Relaxed structures from a DFT study of N on S's site in CdS (P63mc)

They can include metastable forms and reference structures, such as a clean host or a free molecule. Learned potentials proposed many of the starting structures, and made any amorphous part.

A periodic cell (Cd24NS23, charge +2, net moment 1 μB), relaxed in HSE06:
48
Lattice="8.2872 0 -6.7361 -4.1436 7.1769 -6.7361 4.1436 7.1769 6.7361" pbc="T T T"
Cd 4.093 4.841 -10.123
Cd 1.584 8.046 -9.96
S 4.089 4.768 -7.599
S 2.132 8.352 -7.596
S 6.201 8.459 -7.641
Cd 6.121 6.06 -6.866
Cd 4.113 2.415 -6.697
Cd -2.125 6.026 -6.729
Cd 2.038 5.953 -6.738
Cd 0.071 9.548 -6.742
Cd 4.172 9.568 -6.674
N 9.31 3.233 -4.491
S 6.15 6.012 -4.293
S 6.127 13.071 -4.284
S 4.085 2.408 -4.167
S 2.082 5.95 -4.216
S -2.213 6.194 -4.202
S 0.221 9.43 -4.233
S 4.183 9.55 -4.165
S 8.321 9.578 -4.166
Cd -0.106 4.96 -3.514
Cd -2.031 8.64 -3.438
Cd 1.971 1.273 -3.271
Cd 4.123 4.795 -3.337
Cd 2.208 8.265 -3.267
Cd 6.257 8.385 -3.318
Cd 0.155 11.736 -3.312
Cd 4.041 11.925 -3.348
Cd 7.918 4.733 -3.231
Cd 10.415 9.027 -2.985
S -0.166 4.8 -0.978
S 2.069 1.263 -0.756
S 4.156 4.768 -0.819
S 8.223 4.791 -0.811
S 6.223 8.375 -0.803
S -0.018 11.939 -0.827
S 4.079 11.98 -0.816
S 2.077 8.29 -0.738
S 10.475 8.479 -0.583
Cd 1.955 5.851 -0.237
Cd 10.349 5.987 -0.094
Cd 0.013 9.54 0.014
Cd 4.133 9.573 -0.027
Cd 6.154 6.019 0.079
Cd 0.144 2.597 0.195
S 1.909 4.646 2.174
S 4.137 9.674 2.517
S 6.137 6.048 2.6

A periodic cell (Cd24NS23, charge +1), relaxed in HSE06:
48
Lattice="8.2872 0 -6.7361 -4.1436 7.1769 -6.7361 4.1436 7.1769 6.7361" pbc="T T T"
Cd 4.114 4.858 -10.138
Cd 1.615 8.07 -9.968
S 6.208 8.447 -7.663
S 4.12 4.768 -7.609
S 2.148 8.355 -7.598
Cd 2.053 5.946 -6.765
Cd 6.171 6.054 -6.841
Cd 4.151 2.4 -6.723
Cd -2.134 6.031 -6.748
Cd 0.07 9.55 -6.727
Cd 4.201 9.576 -6.672
N 9.184 3.257 -4.4
S 6.155 6.011 -4.274
S 6.131 13.079 -4.289
S 4.092 2.404 -4.19
S 2.078 5.945 -4.245
S -2.206 6.227 -4.217
S 0.227 9.415 -4.229
S 4.189 9.543 -4.151
S 8.335 9.592 -4.18
Cd -0.112 4.983 -3.502
Cd -2.104 8.736 -3.502
Cd 4.126 4.802 -3.367
Cd 0.033 11.762 -3.405
Cd 4.023 11.931 -3.373
Cd 1.972 1.275 -3.285
Cd 2.207 8.249 -3.254
Cd 6.279 8.371 -3.328
Cd 7.839 4.545 -3.204
Cd 10.423 9.001 -2.989
S -0.134 4.792 -0.984
S 4.177 4.753 -0.856
S -0.008 11.927 -0.863
S 2.078 1.264 -0.78
S 8.203 4.798 -0.765
S 6.23 8.387 -0.806
S 4.083 11.979 -0.834
S 2.091 8.234 -0.725
S 10.525 8.479 -0.583
Cd 1.99 5.786 -0.081
Cd 10.354 5.973 -0.126
Cd 0.026 9.526 -0.021
Cd 4.12 9.57 -0.041
Cd 6.14 6.023 0.082
Cd 0.205 2.631 0.312
S 1.837 4.786 2.282
S 4.137 9.687 2.505
S 6.107 6.045 2.603

A periodic cell (Cd24NS23, net moment 1 μB), relaxed in HSE06:
48
Lattice="8.2872 0 -6.7361 -4.1436 7.1769 -6.7361 4.1436 7.1769 6.7361" pbc="T T T"
Cd 5.977 8.46 -10.199
S 4.129 4.771 -7.586
S 2.116 8.407 -7.628
S 6.177 8.366 -7.627
Cd 2.075 6 -6.764
Cd 6.21 5.98 -6.768
Cd 8.254 9.545 -6.769
Cd -2.075 5.981 -6.725
Cd 4.166 9.57 -6.665
Cd 8.234 2.344 -6.477
S 4.224 2.406 -4.189
N 8.355 2.417 -4.246
S 6.236 5.944 -4.214
S -2.077 6.01 -4.18
S 2.033 5.992 -4.214
S 8.291 9.539 -4.215
S -0.09 9.551 -4.22
S 6.285 13.252 -4.233
S 4.133 9.593 -4.144
Cd 6.397 1.32 -3.436
Cd 8.221 4.515 -3.441
Cd 4.124 4.824 -3.39
Cd 6.223 8.338 -3.369
Cd 2.007 8.387 -3.366
Cd 8.302 11.934 -3.395
Cd 4.192 12.028 -3.377
Cd 2.102 1.213 -3.332
Cd -0.023 4.765 -3.329
S 8.274 4.746 -0.876
S 2.026 1.213 -0.788
S -0.018 4.705 -0.782
S 4.127 4.789 -0.844
S 2.056 8.348 -0.824
S 6.21 8.363 -0.827
S 10.375 8.373 -0.813
S 0.008 11.945 -0.85
S 4.144 11.971 -0.838
Cd 10.344 5.955 -0.059
Cd 4.143 2.384 -0.036
Cd 2.04 5.952 0.02
Cd 6.218 5.961 -0.02
Cd 4.131 9.566 -0.009
Cd 8.282 9.557 -0.004
S 6.23 6 2.532
S 4.152 9.546 2.54
S 2 5.889 2.567
Cd 4.152 4.775 3.337
Cd 2.077 8.32 3.371

A periodic cell (Cd24NS23, charge -1), relaxed in HSE06:
48
Lattice="8.2872 0 -6.7361 -4.1436 7.1769 -6.7361 4.1436 7.1769 6.7361" pbc="T T T"
Cd 5.924 8.545 -10.227
S 4.135 4.768 -7.583
S 2.077 8.382 -7.636
S 6.182 8.368 -7.63
Cd 2.071 6.003 -6.768
Cd 6.216 5.986 -6.755
Cd -0.001 9.541 -6.758
Cd 8.245 9.551 -6.765
Cd -2.083 5.997 -6.722
Cd 4.13 9.554 -6.719
Cd 8.285 2.391 -6.373
S 4.21 2.374 -4.182
N 8.292 2.398 -4.203
S 6.273 5.933 -4.208
S -2.072 6.047 -4.181
S 2.067 5.983 -4.214
S -0.06 9.553 -4.209
S 4.15 9.572 -4.174
S 8.304 9.563 -4.212
S 6.24 13.226 -4.21
Cd 6.522 1.37 -3.499
Cd 8.299 4.443 -3.488
Cd 4.163 4.785 -3.402
Cd 6.24 8.33 -3.387
Cd 2.033 8.386 -3.384
Cd 4.184 12 -3.386
Cd 8.295 11.976 -3.403
Cd 2.106 1.22 -3.343
Cd -0.02 4.798 -3.343
Cd 10.376 8.346 -3.337
S 8.286 4.75 -0.893
S 2.016 1.22 -0.803
S -0.014 4.721 -0.802
S 4.13 4.779 -0.847
S 2.055 8.357 -0.835
S 6.216 8.362 -0.838
S 10.405 8.389 -0.796
S -0.002 11.956 -0.847
S 4.132 11.962 -0.837
Cd 6.23 5.948 -0.03
Cd 2.043 5.956 0.015
Cd 10.332 5.971 -0.022
Cd 8.302 9.547 0.013
Cd 4.134 9.56 -0.008
S 6.225 5.996 2.524
S 4.151 9.573 2.534
S 2.028 5.947 2.556
Cd 4.142 4.778 3.331

A periodic cell (Cd24NS23, net moment 1 μB), relaxed in HSE06:
48
Lattice="8.2872 0 -6.7361 -4.1436 7.1769 -6.7361 4.1436 7.1769 6.7361" pbc="T T T"
Cd 5.97 8.388 -10.272
Cd 2.355 8.502 -10.086
S 6.154 8.393 -7.69
S 4.125 4.759 -7.597
S 2.105 8.381 -7.562
Cd 6.185 6.008 -6.803
Cd 8.243 9.546 -6.785
Cd 4.184 2.381 -6.703
Cd 2.073 5.974 -6.744
Cd 4.154 9.596 -6.681
Cd 8.393 2.415 -6.482
S 4.27 2.38 -4.157
N 8.27 2.424 -4.218
S -2.093 5.962 -4.207
S 2.042 5.986 -4.198
S 6.207 5.978 -4.25
S 8.301 9.519 -4.225
S -0.12 9.559 -4.218
S 4.136 9.592 -4.159
S 6.257 13.248 -4.217
Cd 8.193 4.562 -3.53
Cd 2.136 1.21 -3.364
Cd 4.131 4.798 -3.392
Cd 2.004 8.396 -3.391
Cd 6.225 8.353 -3.355
Cd 8.257 11.916 -3.41
Cd 4.19 12.022 -3.378
Cd -0.011 4.762 -3.33
Cd 10.386 8.344 -3.317
S 8.29 4.759 -0.933
S -0.011 11.951 -0.854
S 2.071 1.193 -0.809
S -0.004 4.761 -0.781
S 4.135 4.796 -0.844
S 2.058 8.374 -0.847
S 6.247 8.372 -0.815
S 10.458 8.418 -0.751
S 4.149 11.953 -0.839
Cd 4.159 2.395 -0.03
Cd 2.066 5.994 0.02
Cd 6.239 5.957 -0.032
Cd 10.337 5.98 -0.038
Cd 4.145 9.554 -0.008
Cd 2.068 13.132 -0.016
S 6.225 5.986 2.521
S 4.168 9.547 2.541
S 2.004 5.934 2.566
Cd 4.134 4.787 3.336

A periodic cell (Cd24NS23, charge +3), relaxed in HSE06:
48
Lattice="8.2872 0 -6.7361 -4.1436 7.1769 -6.7361 4.1436 7.1769 6.7361" pbc="T T T"
Cd 1.552 8.053 -10.118
Cd 4.235 4.812 -10.037
N 4.737 9.522 -9.914
S 4.617 8.653 -8.613
S 2.2 8.303 -7.719
S 4.158 4.784 -7.539
Cd 2.087 5.961 -6.698
Cd 6.294 13.186 -6.698
Cd 6.258 5.414 -6.491
Cd 4.065 9.984 -6.505
Cd -2.102 8.402 -4.439
S -2.077 5.929 -4.349
S 0.086 9.587 -4.305
S 4.079 2.464 -4.215
S 2.157 5.982 -4.198
S 4.181 9.456 -4.15
S 6.264 13.029 -4.196
S 6.423 5.818 -4.092
S 8.291 9.566 -4.123
Cd 0.037 4.86 -3.515
Cd 6.271 8.247 -3.364
Cd 2.065 1.207 -3.334
Cd 4.227 4.846 -3.308
Cd 2.041 8.333 -3.34
Cd 10.304 8.273 -3.316
Cd 4.2 11.832 -3.313
Cd 8.502 4.561 -3.184
S 0.058 4.899 -0.938
S -0.05 11.915 -0.909
Cd 0.06 2.455 -0.754
S 4.192 4.866 -0.802
S 2.113 8.357 -0.814
S 6.191 8.417 -0.841
S 10.381 8.401 -0.762
S 4.194 11.925 -0.801
S 2.189 1.212 -0.661
S 8.265 5.033 -0.732
Cd 2.062 13.038 -0.162
Cd 4.372 2.509 -0.08
Cd 8.244 9.55 -0.029
Cd 2.112 5.986 0.067
Cd 6.168 6.121 0.136
Cd 4.172 9.561 0.095
Cd 0.441 9.799 0.221
S 2.092 5.914 2.567
S 6.314 5.992 2.65
S 4.106 9.55 2.66
Cd 4.206 4.781 3.283

A periodic cell (Cd24NS23, charge +3, net moment 2 μB), relaxed in DD-RSH-CAM:
48
Lattice="8.2872 0 -6.7361 -4.1436 7.1769 -6.7361 4.1436 7.1769 6.7361" pbc="T T T"
Cd 4.21 4.778 -10.011
S 2.144 8.386 -7.765
S 4.153 4.847 -7.518
S 6.264 8.405 -7.525
Cd 4.134 9.524 -6.783
Cd 0.168 9.578 -6.783
Cd 6.198 6.015 -6.693
Cd 2.083 6.076 -6.738
Cd 3.793 2.575 -6.648
Cd 8.326 9.573 -6.637
Cd 6.221 12.771 -6.617
N 6.952 1.637 -6.105
S 4.161 9.613 -4.264
S 4.093 2.503 -4.175
S -2.06 5.978 -4.166
S 6.183 6.016 -4.189
S 2.107 6.088 -4.205
S 0.09 9.625 -4.245
S 6.263 13.059 -4.159
S 8.3 9.565 -4.096
Cd 5.933 1.039 -3.509
Cd 0.08 4.862 -3.413
Cd 6.154 8.417 -3.372
Cd 2.138 1.156 -3.317
Cd 4.114 4.88 -3.289
Cd 2.158 8.448 -3.31
Cd 4.161 11.925 -3.283
Cd 0.103 11.957 -3.306
Cd 8.294 5.354 -3.192
Cd -1.54 8.158 -3.181
S 2.236 1.128 -0.779
S 4.162 4.792 -0.785
S 8.235 4.761 -0.821
S 0.031 4.955 -0.842
S 6.163 8.326 -0.842
S 2.106 8.433 -0.769
S 0.055 11.932 -0.796
S 4.197 11.972 -0.77
S 10.175 8.268 -0.513
Cd 0.451 2.656 -0.324
Cd 2.156 6.055 -0.002
Cd 6.195 5.983 0.092
Cd 4.179 9.601 0.055
Cd 2.111 13.091 0.054
S 2.164 5.965 2.563
S 6.28 5.983 2.596
S 4.252 9.618 2.631
Cd 2.156 8.413 2.986

A periodic cell (Cd24NS23, charge +1), relaxed in DD-RSH-CAM:
48
Lattice="8.2872 0 -6.7361 -4.1436 7.1769 -6.7361 4.1436 7.1769 6.7361" pbc="T T T"
Cd 4.112 4.858 -10.14
Cd 1.623 8.072 -9.974
S 6.207 8.449 -7.665
S 4.121 4.766 -7.61
S 2.151 8.358 -7.601
Cd 2.055 5.948 -6.767
Cd 6.171 6.055 -6.844
Cd 4.153 2.4 -6.722
Cd -2.135 6.032 -6.748
Cd 0.071 9.551 -6.726
Cd 4.201 9.577 -6.669
N 9.177 3.252 -4.397
S 6.156 6.01 -4.277
S 6.129 13.076 -4.292
S 4.093 2.404 -4.188
S 2.078 5.946 -4.247
S -2.21 6.232 -4.216
S 0.231 9.415 -4.226
S 8.338 9.591 -4.18
S 4.191 9.541 -4.148
Cd -0.113 4.985 -3.506
Cd -2.101 8.74 -3.502
Cd 4.125 4.804 -3.368
Cd 0.027 11.765 -3.406
Cd 4.022 11.93 -3.374
Cd 1.97 1.279 -3.285
Cd 2.208 8.248 -3.252
Cd 6.282 8.37 -3.329
Cd 7.842 4.545 -3.204
Cd 10.425 8.988 -2.989
S -0.135 4.79 -0.988
S 4.177 4.754 -0.856
S -0.008 11.926 -0.864
S 2.078 1.266 -0.778
S 8.203 4.798 -0.762
S 6.231 8.386 -0.806
S 4.083 11.982 -0.834
S 2.092 8.232 -0.721
S 10.528 8.478 -0.576
Cd 1.988 5.784 -0.077
Cd 10.355 5.973 -0.127
Cd 0.026 9.526 -0.02
Cd 4.121 9.571 -0.043
Cd 6.141 6.023 0.084
Cd 0.207 2.635 0.313
S 1.829 4.776 2.283
S 4.135 9.689 2.503
S 6.106 6.048 2.607

A periodic cell (Cd24NS23, net moment 1 μB), relaxed in DD-RSH-CAM:
48
Lattice="8.2872 0 -6.7361 -4.1436 7.1769 -6.7361 4.1436 7.1769 6.7361" pbc="T T T"
Cd 5.998 8.479 -10.203
S 4.13 4.781 -7.586
S 2.116 8.409 -7.627
S 6.19 8.36 -7.629
Cd 2.073 6.004 -6.759
Cd 6.217 5.975 -6.765
Cd 8.257 9.541 -6.765
Cd -2.071 5.979 -6.726
Cd 4.182 9.566 -6.681
Cd 8.237 2.333 -6.476
S 4.184 2.426 -4.205
N 8.391 2.425 -4.248
S 6.245 5.937 -4.214
S -2.07 6.023 -4.185
S 2.036 5.997 -4.211
S 8.291 9.55 -4.214
S -0.067 9.555 -4.218
S 4.145 9.58 -4.155
S 6.279 13.234 -4.243
Cd 6.279 1.273 -3.423
Cd 8.223 4.506 -3.422
Cd 4.126 4.841 -3.38
Cd 6.23 8.332 -3.372
Cd 2.022 8.393 -3.361
Cd 8.314 11.946 -3.394
Cd 4.194 12.013 -3.387
Cd 2.085 1.217 -3.335
Cd -0.023 4.772 -3.326
S 8.268 4.746 -0.867
S 2.029 1.212 -0.788
S -0.014 4.698 -0.775
S 4.13 4.789 -0.837
S 2.06 8.344 -0.82
S 6.206 8.364 -0.832
S 10.37 8.373 -0.817
S 0.009 11.945 -0.844
S 4.148 11.969 -0.845
Cd 10.343 5.957 -0.071
Cd 4.146 2.385 -0.029
Cd 2.039 5.948 0.03
Cd 6.217 5.966 -0.009
Cd 4.131 9.569 -0.01
Cd 8.281 9.563 -0.024
S 6.23 5.999 2.539
S 4.139 9.555 2.535
S 2.001 5.889 2.571
Cd 4.15 4.774 3.343
Cd 2.071 8.315 3.363

A periodic cell (Cd24NS23, charge -1), relaxed in DD-RSH-CAM:
48
Lattice="8.2872 0 -6.7361 -4.1436 7.1769 -6.7361 4.1436 7.1769 6.7361" pbc="T T T"
Cd 5.924 8.545 -10.227
S 4.135 4.768 -7.583
S 2.077 8.382 -7.636
S 6.182 8.368 -7.63
Cd 2.071 6.003 -6.768
Cd 6.216 5.986 -6.755
Cd -0.001 9.541 -6.758
Cd 8.245 9.551 -6.765
Cd -2.083 5.997 -6.722
Cd 4.13 9.554 -6.719
Cd 8.285 2.391 -6.373
S 4.21 2.374 -4.182
N 8.292 2.398 -4.203
S 6.273 5.933 -4.208
S -2.072 6.047 -4.181
S 2.067 5.983 -4.214
S -0.06 9.553 -4.209
S 4.15 9.572 -4.174
S 8.304 9.563 -4.212
S 6.24 13.226 -4.21
Cd 6.522 1.37 -3.499
Cd 8.299 4.443 -3.488
Cd 4.163 4.785 -3.402
Cd 6.24 8.33 -3.387
Cd 2.033 8.386 -3.384
Cd 4.184 12 -3.386
Cd 8.295 11.976 -3.403
Cd 2.106 1.22 -3.343
Cd -0.02 4.798 -3.343
Cd 10.376 8.346 -3.337
S 8.286 4.75 -0.893
S 2.016 1.22 -0.803
S -0.014 4.721 -0.802
S 4.13 4.779 -0.847
S 2.055 8.357 -0.835
S 6.216 8.362 -0.838
S 10.405 8.389 -0.796
S -0.002 11.956 -0.847
S 4.132 11.962 -0.837
Cd 6.23 5.948 -0.03
Cd 2.043 5.956 0.015
Cd 10.332 5.971 -0.022
Cd 8.302 9.547 0.013
Cd 4.134 9.56 -0.008
S 6.225 5.996 2.524
S 4.151 9.573 2.534
S 2.028 5.947 2.556
Cd 4.142 4.778 3.331

A periodic cell (Cd24NS23, net moment 1 μB), relaxed in DD-RSH-CAM:
48
Lattice="8.2872 0 -6.7361 -4.1436 7.1769 -6.7361 4.1436 7.1769 6.7361" pbc="T T T"
Cd 5.973 8.379 -10.282
Cd 2.353 8.499 -10.076
S 6.15 8.395 -7.7
S 4.123 4.756 -7.598
S 2.109 8.38 -7.553
Cd 6.181 6.011 -6.81
Cd 8.24 9.544 -6.788
Cd 4.19 2.38 -6.699
Cd 2.073 5.972 -6.742
Cd 4.157 9.599 -6.678
Cd 8.406 2.422 -6.489
S 6.199 5.982 -4.256
S 4.272 2.379 -4.152
N 8.263 2.427 -4.216
S -2.095 5.953 -4.209
S 2.038 5.986 -4.195
S 8.301 9.514 -4.227
S -0.123 9.558 -4.218
S 4.137 9.594 -4.156
S 6.257 13.251 -4.217
Cd 8.185 4.575 -3.534
Cd 2.138 1.209 -3.366
Cd 4.128 4.798 -3.392
Cd 2.002 8.397 -3.393
Cd 6.224 8.354 -3.353
Cd 8.253 11.91 -3.411
Cd 4.191 12.025 -3.378
Cd -0.012 4.759 -3.329
Cd 10.388 8.344 -3.313
S 8.29 4.76 -0.938
S -0.013 11.95 -0.853
S 2.076 1.189 -0.808
S -0.003 4.766 -0.778
S 4.135 4.797 -0.843
S 2.057 8.376 -0.848
S 6.251 8.373 -0.812
S 4.151 11.951 -0.839
S 10.467 8.422 -0.748
Cd 4.162 2.396 -0.029
Cd 2.069 5.998 0.023
Cd 6.241 5.957 -0.033
Cd 10.337 5.983 -0.04
Cd 4.146 9.552 -0.008
Cd 2.068 13.127 -0.019
S 6.223 5.984 2.52
S 4.171 9.545 2.542
S 2.001 5.936 2.569
Cd 4.132 4.787 3.336

A periodic cell (Cd24NS23, charge +3), relaxed in DD-RSH-CAM:
48
Lattice="8.2872 0 -6.7361 -4.1436 7.1769 -6.7361 4.1436 7.1769 6.7361" pbc="T T T"
Cd 1.595 8.071 -10.122
Cd 4.23 4.803 -10.04
N 4.727 9.513 -9.928
S 4.624 8.655 -8.641
S 2.222 8.318 -7.713
S 4.159 4.788 -7.54
Cd 2.092 5.972 -6.703
Cd 6.294 13.192 -6.702
Cd 6.259 5.443 -6.497
Cd 4.068 9.97 -6.507
S -2.087 5.931 -4.356
Cd -2.093 8.397 -4.439
S 0.095 9.578 -4.303
S 4.086 2.467 -4.204
S 2.154 5.981 -4.202
S 6.265 13.026 -4.196
S 6.421 5.811 -4.088
S 4.186 9.448 -4.145
S 8.278 9.556 -4.12
Cd 0.029 4.87 -3.521
Cd 2.075 1.2 -3.332
Cd 4.221 4.848 -3.306
Cd 6.267 8.236 -3.35
Cd 2.048 8.327 -3.335
Cd 10.295 8.268 -3.316
Cd 4.204 11.825 -3.308
Cd 8.494 4.557 -3.185
S 0.057 4.923 -0.946
S -0.053 11.912 -0.915
Cd 0.051 2.471 -0.783
S 4.199 4.864 -0.801
S 2.115 8.357 -0.808
S 6.186 8.413 -0.832
S 10.37 8.406 -0.76
S 4.199 11.924 -0.794
S 2.18 1.218 -0.651
S 8.265 5.032 -0.735
Cd 2.061 13.045 -0.174
Cd 4.372 2.503 -0.083
Cd 8.235 9.56 -0.02
Cd 2.12 5.987 0.065
Cd 6.174 6.117 0.142
Cd 4.172 9.56 0.109
Cd 0.424 9.79 0.219
S 2.082 5.911 2.565
S 6.313 5.982 2.662
S 4.107 9.549 2.683
Cd 4.198 4.776 3.281

A periodic cell (Cd24NS23, charge +2, net moment 1 μB), relaxed in HSE06:
48
Lattice="8.2872 0 -6.7361 -4.1436 7.1769 -6.7361 4.1436 7.1769 6.7361" pbc="T T T"
Cd 1.622 8.08 -9.949
S 6.201 8.473 -7.675
S 4.11 4.77 -7.589
S 2.143 8.359 -7.577
Cd 6.137 6.083 -6.877
Cd 4.124 2.412 -6.712
Cd -2.118 6.013 -6.744
Cd 2.055 5.956 -6.735
Cd 0.074 9.549 -6.726
Cd 4.179 9.598 -6.72
N 9.405 3.083 -4.628
S 6.105 6.073 -4.305
S 4.099 2.403 -4.184
S 2.101 5.936 -4.213
S -2.208 6.132 -4.214
S 0.238 9.42 -4.22
S 8.304 9.542 -4.175
S 4.14 9.588 -4.2
S 6.131 13.068 -4.229
Cd -0.085 4.932 -3.523
Cd -2 8.553 -3.474
Cd 8.24 11.978 -3.375
Cd 1.995 1.256 -3.293
Cd 4.141 4.776 -3.325
Cd 2.217 8.248 -3.255
Cd 6.182 8.439 -3.328
Cd 0.059 11.727 -3.304
Cd 4.003 11.943 -3.34
Cd 8.002 5.15 -3.148
Cd 10.41 9 -3.011
S -0.165 4.799 -0.987
S 2.099 1.238 -0.782
S 4.156 4.765 -0.807
S 8.224 4.854 -0.755
S 6.219 8.384 -0.811
S -0.027 11.937 -0.812
S 4.094 11.978 -0.813
S 2.08 8.271 -0.72
S 10.469 8.452 -0.604
Cd 1.958 5.825 -0.19
Cd 10.368 5.981 -0.015
Cd 0.015 9.534 0.001
Cd 4.128 9.575 -0.03
Cd 0.138 2.558 0.114
Cd 6.127 6.043 0.111
S 1.786 4.585 2.232
S 4.144 9.65 2.512
S 6.075 6.03 2.623

A periodic cell (Cd24NS23, charge +2, net moment 1 μB), relaxed in DD-RSH-CAM:
48
Lattice="8.2872 0 -6.7361 -4.1436 7.1769 -6.7361 4.1436 7.1769 6.7361" pbc="T T T"
Cd 1.625 8.077 -9.953
S 6.201 8.476 -7.668
S 4.108 4.771 -7.59
S 2.144 8.36 -7.58
Cd 6.134 6.084 -6.879
Cd 4.122 2.415 -6.71
Cd -2.121 6.021 -6.745
Cd 2.055 5.96 -6.735
Cd 0.078 9.554 -6.729
Cd 4.176 9.6 -6.713
N 9.4 3.091 -4.622
S 6.113 6.064 -4.304
S 4.099 2.401 -4.183
S 2.098 5.936 -4.212
S -2.214 6.135 -4.213
S 0.235 9.423 -4.223
S 8.307 9.538 -4.173
S 4.14 9.583 -4.195
S 6.127 13.062 -4.227
Cd -0.09 4.931 -3.529
Cd -1.998 8.553 -3.467
Cd 8.238 11.972 -3.376
Cd 1.995 1.258 -3.291
Cd 4.142 4.776 -3.328
Cd 2.21 8.249 -3.254
Cd 6.186 8.428 -3.33
Cd 0.062 11.73 -3.306
Cd 4.002 11.938 -3.335
Cd 8.023 5.143 -3.161
Cd 10.411 8.994 -3.007
S -0.166 4.803 -0.99
S 2.097 1.246 -0.779
S 4.157 4.769 -0.809
S 8.222 4.852 -0.764
S 6.22 8.384 -0.811
S -0.026 11.939 -0.813
S 4.092 11.982 -0.807
S 2.081 8.272 -0.719
S 10.466 8.449 -0.601
Cd 1.958 5.826 -0.195
Cd 10.366 5.975 -0.013
Cd 0.018 9.536 0.003
Cd 4.131 9.577 -0.03
Cd 0.132 2.563 0.109
Cd 6.129 6.043 0.11
S 1.79 4.584 2.225
S 4.141 9.647 2.514
S 6.078 6.03 2.624
